Relaxed structures: Cd6ZnS7

In Cd6ZnS7, one Cd atom in 12 (site 1 of 3) was replaced by Ga or Hg. All runs used one cell of 28 atoms, in which the atoms and the lattice relaxed.

Cd6ZnS7 (F222), relaxed in r2SCAN (our DFT code):
{"group": "F222", "cell": {"a": 5.787, "b": 5.788, "c": 40.924}, "sites": [["Cd", "8g", 0, 0, 0.1399], ["Cd", "8g", 0, 0, 0.2867], ["Cd", "8g", 0, 0, 0.4336], ["S", "4c", 0.25, 0.25, 0.25], ["S", "8h", 0.25, 0.25, 0.1032], ["S", "8h", 0.25, 0.25, 0.5297], ["S", "8h", 0.25, 0.25, 0.6766], ["Zn", "4a", 0, 0, 0]]}

Cd6ZnS7 (F222), relaxed in PBEsol (our DFT code):
{"group": "F222", "cell": {"a": 5.739, "b": 5.741, "c": 40.528}, "sites": [["Cd", "8g", 0, 0, 0.14], ["Cd", "8g", 0, 0, 0.2867], ["Cd", "8g", 0, 0, 0.4334], ["S", "4c", 0.25, 0.25, 0.25], ["S", "8h", 0.25, 0.25, 0.1033], ["S", "8h", 0.25, 0.25, 0.5298], ["S", "8h", 0.25, 0.25, 0.6766], ["Zn", "4a", 0, 0, 0]]}

Cd6ZnS7 (F222), relaxed in r2SCAN+SOC (our DFT code):
{"group": "F222", "cell": {"a": 5.786, "b": 5.787, "c": 40.911}, "sites": [["Cd", "8g", 0, 0, 0.1399], ["Cd", "8g", 0, 0, 0.2867], ["Cd", "8g", 0, 0, 0.4335], ["S", "4c", 0.25, 0.25, 0.25], ["S", "8h", 0.25, 0.25, 0.1032], ["S", "8h", 0.25, 0.25, 0.5297], ["S", "8h", 0.25, 0.25, 0.6766], ["Zn", "4a", 0, 0, 0]]}

Cd6ZnS7 (started in F222), relaxed in HSE06 (our DFT code):
{"group": "I-4m2", "cell": {"a": 4.104, "c": 40.947}, "sites": [["Cd", "4e", 0, 0, 0.1401], ["Cd", "4e", 0, 0, 0.2866], ["Cd", "4e", 0, 0, 0.4332], ["S", "2c", 0, 0.5, 0.25], ["S", "4f", 0, 0.5, 0.1034], ["S", "4f", 0, 0.5, 0.5301], ["S", "4f", 0, 0.5, 0.6767], ["Zn", "2a", 0, 0, 0]]}

Cd6ZnS7 (F222), relaxed in rev-vdW-DF2 (CP2K):
{"group": "F222", "cell": {"a": 5.843, "b": 5.845, "c": 41.294}, "sites": [["Cd", "8g", 0, 0, 0.1398], ["Cd", "8g", 0, 0, 0.2867], ["Cd", "8g", 0, 0, 0.4337], ["S", "4c", 0.25, 0.25, 0.25], ["S", "8h", 0.25, 0.25, 0.1031], ["S", "8h", 0.25, 0.25, 0.5294], ["S", "8h", 0.25, 0.25, 0.6766], ["Zn", "4a", 0, 0, 0]]}

Ga substituting for Cd (site 1 of 3) in Cd6ZnS7 (F222), 1 in 12, relaxed in r2SCAN (our DFT code):
28
Lattice="-4.1139 -4.0633 0 -4.1242 4.0737 0 2.0569 2.0316 -20.3553" pbc="T T T"
S -2.028 0.003 -19.214
S -2.096 4.071 -19.214
Cd -4.119 0.005 -17.716
Cd 0 0 -17.649
S -4.121 2.022 -16.186
S -0.003 2.052 -16.186
Cd -2.057 -2.032 -14.678
Cd -2.062 2.037 -14.676
S -2.057 0.002 -13.165
S -2.067 4.072 -13.165
Cd -4.119 0.005 -11.674
Cd 0 0 -11.669
S -4.123 -2.028 -10.145
S -4.115 2.038 -10.145
Cd -2.057 -2.032 -8.678
Cd -2.062 2.037 -8.652
S -6.179 0.02 -7.118
S -2.059 -0.01 -7.118
Cd -4.119 0.005 -5.653
Cd 0 0 -5.651
S -4.246 -2.028 -4.047
S -3.992 2.038 -4.047
Cd -2.057 -2.032 -2.754
Ga -2.062 2.037 -2.709
S -6.178 -0.104 -1.304
S -2.06 0.115 -1.304
Zn -4.119 0.005 -0.051
Zn 0 0 -0.05

Ga substituting for Cd (site 1 of 3) in Cd6ZnS7 (F222), 1 in 12, relaxed in PBEsol (our DFT code):
28
Lattice="-4.0774 -4.0321 0 -4.0899 4.0447 0 2.0387 2.0161 -20.1764" pbc="T T T"
S -2.015 0.003 -19.027
S -2.075 4.041 -19.027
Cd -4.084 0.006 -17.545
Cd 0 0 -17.486
S -4.086 2.011 -16.032
S -0.004 2.034 -16.032
Cd -2.039 -2.016 -14.542
Cd -2.045 2.022 -14.54
S -2.039 0.002 -13.046
S -2.05 4.043 -13.046
Cd -4.084 0.006 -11.57
Cd 0 0 -11.565
S -4.081 2.024 -10.061
S -0.009 2.021 -10.061
Cd -2.039 -2.016 -8.606
Cd -2.045 2.022 -8.582
S -6.126 0.021 -7.07
S -2.041 -0.008 -7.07
Cd -4.084 0.006 -5.617
Cd 0 0 -5.613
S -4.188 -2.011 -4.038
S -3.979 2.024 -4.038
Cd -2.039 -2.016 -2.724
Ga -2.045 2.022 -2.698
S -6.125 -0.09 -1.286
S -2.042 0.102 -1.286
Zn -4.084 0.006 -0.042
Zn 0 0 -0.042

Ga substituting for Cd (site 1 of 3) in Cd6ZnS7 (F222), 1 in 12, relaxed in r2SCAN+SOC (our DFT code):
28
Lattice="-4.115 -4.0621 0 -4.1254 4.0726 0 2.0575 2.0311 -20.345" pbc="T T T"
S -2.029 0.003 -19.203
S -2.097 4.07 -19.203
Cd -4.12 0.005 -17.707
Cd 0 0 -17.639
S -4.122 2.021 -16.177
S -0.003 2.051 -16.177
Cd -2.057 -2.031 -14.67
Cd -2.063 2.036 -14.668
S -2.058 0.002 -13.158
S -2.068 4.071 -13.158
Cd -4.12 0.005 -11.668
Cd 0 0 -11.663
S -4.124 -2.027 -10.14
S -4.116 2.038 -10.14
Cd -2.057 -2.031 -8.675
Cd -2.063 2.036 -8.648
S -6.18 0.021 -7.115
S -2.06 -0.01 -7.115
Cd -4.12 0.005 -5.651
Cd 0 0 -5.65
S -4.247 -2.027 -4.045
S -3.993 2.038 -4.045
Cd -2.057 -2.031 -2.756
Ga -2.063 2.036 -2.708
S -6.18 -0.105 -1.304
S -2.06 0.115 -1.304
Zn -4.12 0.005 -0.051
Zn 0 0 -0.05

Hg substituting for Cd (site 1 of 3) in Cd6ZnS7 (F222), 1 in 12, relaxed in r2SCAN (our DFT code):
28
Lattice="-4.094 -4.0951 0 -4.0932 4.0943 0 2.047 2.0475 -20.481" pbc="T T T"
Zn -2.047 -2.048 -20.47
Zn -2.047 2.047 -20.47
S -2.048 0 -19.258
S -2.045 4.094 -19.258
Cd -4.094 0 -17.751
Cd 0 0 -17.755
S -4.093 2.048 -16.252
S 0 2.047 -16.252
Cd -2.047 -2.048 -14.749
Cd -2.047 2.047 -14.75
S -2.047 0 -13.249
S -2.046 4.094 -13.249
Cd -4.094 0 -11.746
Cd 0 0 -11.747
S -4.094 2.047 -10.245
S 0.001 2.047 -10.245
Cd -2.047 -2.048 -8.742
Cd -2.047 2.047 -8.744
S -6.14 -0.002 -7.242
S -2.047 0.001 -7.242
Cd -4.094 0 -5.739
Cd 0 0 -5.74
S -4.08 -2.048 -4.241
S -4.107 2.047 -4.241
Cd -2.047 -2.048 -2.724
Hg -2.047 2.047 -2.714
S -6.14 0.015 -1.198
S -2.047 -0.015 -1.198

Hg substituting for Cd (site 1 of 3) in Cd6ZnS7 (F222), 1 in 12, relaxed in PBEsol (our DFT code):
28
Lattice="-4.0609 -4.0619 0 -4.0599 4.0609 0 2.0305 2.031 -20.2802" pbc="T T T"
Zn -2.03 -2.031 -20.27
Zn -2.03 2.03 -20.27
S -2.031 0 -19.063
S -2.028 4.061 -19.063
Cd -4.06 -0.001 -17.571
Cd 0 0 -17.574
S -4.06 2.031 -16.087
S 0 2.03 -16.087
Cd -2.03 -2.031 -14.601
Cd -2.03 2.03 -14.601
S -2.03 0 -13.116
S -2.03 4.061 -13.116
Cd -4.06 -0.001 -11.63
Cd 0 0 -11.63
S -4.061 2.03 -10.145
S 0.001 2.031 -10.145
Cd -2.03 -2.031 -8.657
Cd -2.03 2.03 -8.66
S -6.091 -0.002 -7.174
S -2.03 0.001 -7.174
Cd -4.06 -0.001 -5.687
Cd 0 0 -5.687
S -4.048 -2.031 -4.204
S -4.073 2.03 -4.204
Cd -2.03 -2.031 -2.703
Hg -2.03 2.03 -2.696
S -6.091 0.013 -1.194
S -2.03 -0.014 -1.194

Hg substituting for Cd (site 1 of 3) in Cd6ZnS7 (F222), 1 in 12, relaxed in r2SCAN+SOC (our DFT code):
28
Lattice="-4.0919 -4.0931 0 -4.0912 4.0923 0 2.046 2.0465 -20.4672" pbc="T T T"
Zn -2.046 -2.047 -20.461
Zn -2.046 2.046 -20.461
S -2.046 0 -19.248
S -2.045 4.092 -19.248
Cd -4.092 0 -17.743
Cd 0 0 -17.744
S -4.091 2.046 -16.242
S 0 2.046 -16.242
Cd -2.046 -2.047 -14.74
Cd -2.046 2.046 -14.74
S -2.046 0 -13.24
S -2.045 4.092 -13.24
Cd -4.092 0 -11.737
Cd 0 0 -11.737
S -4.092 2.046 -10.237
S 0 2.046 -10.237
Cd -2.046 -2.047 -8.734
Cd -2.046 2.046 -8.735
S -6.137 -0.001 -7.234
S -2.046 0 -7.234
Cd -4.092 0 -5.731
Cd 0 0 -5.731
S -4.083 -2.047 -4.233
S -4.1 2.046 -4.233
Cd -2.046 -2.047 -2.723
Hg -2.046 2.046 -2.712
S -6.137 0.01 -1.204
S -2.046 -0.011 -1.204

Hg substituting for Cd (site 1 of 3) in Cd6ZnS7 (F222), 1 in 12, relaxed in HSE06 (our DFT code):
28
Lattice="-4.1054 -4.1058 0 -4.1054 4.1058 0 2.0527 2.0529 -20.4853" pbc="T T T"
Zn -2.053 -2.053 -20.478
Zn -2.053 2.053 -20.478
S -2.053 0 -19.247
S -2.052 4.106 -19.247
Cd -4.105 0 -17.743
Cd 0 0 -17.745
S -4.105 2.053 -16.245
S 0 2.053 -16.245
Cd -2.053 -2.053 -14.745
Cd -2.053 2.053 -14.745
S -2.053 0 -13.245
S -2.053 4.106 -13.245
Cd -4.105 0 -11.745
Cd 0 0 -11.745
S -4.106 2.053 -10.246
S 0 2.053 -10.246
Cd -2.053 -2.053 -8.745
Cd -2.053 2.053 -8.747
S -6.158 -0.001 -7.247
S -2.053 0.001 -7.247
Cd -4.105 0 -5.747
Cd 0 0 -5.747
S -4.096 -2.053 -4.249
S -4.115 2.053 -4.249
Cd -2.053 -2.053 -2.739
Hg -2.053 2.053 -2.731
S -6.158 0.011 -1.221
S -2.053 -0.011 -1.221

Hg substituting for Cd (site 1 of 3) in Cd6ZnS7 (F222), 1 in 12, relaxed in rev-vdW-DF2 (CP2K):
28
Lattice="-4.1319 -4.1368 0 -4.131 4.1359 0 2.0659 2.0684 -20.6671" pbc="T T T"
Zn -2.066 -2.068 -20.635
Zn -2.065 2.068 -20.634
S -2.068 0 -19.433
S -2.063 4.136 -19.433
Cd -4.131 0 -17.912
Cd 0 0 -17.917
S -4.131 2.069 -16.406
S 0 2.067 -16.406
Cd -2.066 -2.068 -14.89
Cd -2.065 2.068 -14.89
S -2.066 0 -13.379
S -2.065 4.136 -13.379
Cd -4.131 0 -11.861
Cd 0 0 -11.861
S -4.132 2.068 -10.349
S 0.001 2.068 -10.349
Cd -2.066 -2.068 -8.828
Cd -2.066 2.068 -8.83
S -6.197 -0.002 -7.314
S -2.066 0.001 -7.314
Cd -4.131 0 -5.792
Cd 0 0 -5.793
S -4.12 -2.069 -4.277
S -4.143 2.068 -4.277
Cd -2.066 -2.068 -2.744
Hg -2.066 2.068 -2.723
S -6.197 0.018 -1.19
S -2.066 -0.018 -1.19
